Relaxed structures: Y3Pd4

The amount of Au in Y3Pd4 was varied, by putting it in place of one Pd atom (site 2 of 3) in cells of 28 and 14 atoms. In each cell the atoms and the lattice relaxed.

Au substituting for Pd (site 2 of 3) in Y3Pd4 (R-3), 6.25% Au, relaxed in r2SCAN (VASP):
{"group": "R-3", "cell": {"a": 13.249, "c": 11.463}, "sites": [["Au", "3b", 0, 0, 0.5], ["Pd", "3a", 0, 0, 0], ["Pd", "6c", 0, 0, 0.2521], ["Pd", "18f", 0.0528, 0.7825, 0.3902], ["Pd", "18f", 0.0535, 0.7817, 0.8905], ["Y", "18f", 0.041, 0.8315, 0.1325], ["Y", "18f", 0.0417, 0.8275, 0.6343]]}

Au substituting for Pd (site 2 of 3) in Y3Pd4 (R-3), 6.25% Au, relaxed in PBE (VASP):
{"group": "R-3", "cell": {"a": 13.305, "c": 11.53}, "sites": [["Au", "3b", 0, 0, 0.5], ["Pd", "3a", 0, 0, 0], ["Pd", "6c", 0, 0, 0.2518], ["Pd", "18f", 0.0526, 0.7831, 0.3906], ["Pd", "18f", 0.0533, 0.7822, 0.8908], ["Y", "18f", 0.0411, 0.8312, 0.133], ["Y", "18f", 0.0419, 0.8273, 0.6349]]}

Au substituting for Pd (site 2 of 3) in Y3Pd4 (R-3), 12.5% Au, relaxed in r2SCAN (VASP):
{"group": "R-3", "cell": {"a": 13.299, "c": 5.719}, "sites": [["Au", "3b", 0, 0, 0.5], ["Pd", "3a", 0, 0, 0], ["Pd", "18f", 0.0539, 0.7825, 0.7168], ["Y", "18f", 0.0419, 0.828, 0.2292]]}

Au substituting for Pd (site 2 of 3) in Y3Pd4 (R-3), 12.5% Au, relaxed in PBE (VASP):
{"group": "R-3", "cell": {"a": 13.35, "c": 5.757}, "sites": [["Au", "3b", 0, 0, 0.5], ["Pd", "3a", 0, 0, 0], ["Pd", "18f", 0.0536, 0.2706, 0.716], ["Y", "18f", 0.0421, 0.2143, 0.2279]]}
